LiAuMoO4 (I-4)

This crystal was modelled from LiAgMoO4 (I-4) by replacing Ag by Au.

We optimised the atoms and lattice with plane-wave r2SCAN in our DFT code, keeping the symmetry. We then ran the hybrid HSE06 (VASP) on the result. For comparison we relaxed it with PBEsol (our DFT code).

Computing times, on virtual CPUs of a shared AMD EPYC server
Method | k-points | One run
r2SCAN (our DFT code) | 7×7×7 | 74 s on 1 CPU
PBEsol (our DFT code) | 7×7×7 | 50 s on 1 CPU
r2SCAN (our DFT code, second run) | 7×7×7 | 25 s on 1 CPU
DD-r2SCANH (VASP) | 4×4×4 | not given
HSE06 (VASP) | 4×4×4 | not given
HSE06+BSE (VASP) | 6×6×6 | not given
One run is the wall time to compute the 7-atom cell from scratch, at fixed geometry with those k-points, plus any analysis of its bands, orbitals and charges, which differs between methods. One run of DD-r2SCANH (VASP) leaves out the run for its permittivity. The time of a method with +BSE in its name includes its semilocal bands and screening, but not the run whose gap it borrows.

A machine-learned potential finds that this structure, once disturbed, distorts and gains at least 63 meV per atom.

data_LiAuMoO4
_symmetry_space_group_name_H-M 'I-4'
_symmetry_Int_Tables_number 82
_cell_length_a 5.038
_cell_length_b 5.038
_cell_length_c 8.554
_cell_angle_alpha 90
_cell_angle_beta 90
_cell_angle_gamma 90
loop_
_atom_site_label
_atom_site_fract_x
_atom_site_fract_y
_atom_site_fract_z
Li1 0 0 0
O1 0.3337 0.2337 0.3712
Mo1 0.5 0 0.25
Au1 0 0 0.5

Li has 4 O at 1.93 Å; Mo has 4 O at 1.78 Å; Au has 4 O at 2.33 Å.

Band gap (eV): r2SCAN gives 1.82, HSE06 gives 2.94, PBEsol gives 1.47
Formation energy (eV/atom): r2SCAN gives −1.563, PBEsol gives −1.453
Volume per atom (Å³): r2SCAN gives 15.51, PBEsol gives 15.23
Harmonic-mean electron mass (m_e): r2SCAN gives 0.852, PBEsol gives 0.825
Long-wavelength refractive index: r2SCAN gives 2.04, PBEsol gives 2.18
Highest TO phonon at Γ (cm⁻¹): r2SCAN gives 870, PBEsol gives 847

In r2SCAN the gap is indirect; the valence edge is mainly Au d and O p. The hybrid DD-r2SCANH in the program VASP disagrees on the band gap, giving 3.78 eV. The machine-learned potential SevenNet-0 disagrees on the volume per atom, giving 16.67 Å³. Excitons were added by the Bethe-Salpeter equation (HSE06+BSE, in VASP), on r2SCAN bands moved rigidly to the gap of HSE06. In tests, such excitons' binding energies lay 10 to 90% above those of published calculations. The ions are held still. In a polar crystal their screening weakens the real binding, at times severalfold if it is well under 1 eV. HSE06's gap is often 1 to 3 eV too narrow in a wide-gap crystal, and about 1 eV in a thin film, which puts the excitons too low by as much, and an index up to 15% too high. In HSE06+BSE, the lowest direct exciton's binding energy is 0.99 eV and the lowest bright exciton's energy is 2.47 eV. The binding energy counts from the smallest direct gap, and that exciton is bright. The cohesive energies that follow leave out zero-point motion and spin-orbit coupling. Auxiliary-field quantum Monte Carlo (AFQMC, in our DFT code with VASP) gives a cohesive energy of 4.71 ± 0.09 eV/atom at the r2SCAN geometry, while PBEsol gives 5.17, r2SCAN gives 4.69, Hartree-Fock gives 2.08 and the RPA on Hartree-Fock's orbitals gives 3.97.

At 0 K, r2SCAN finds it unstable, with imaginary vibration at the zone centre (down to 74i cm⁻¹).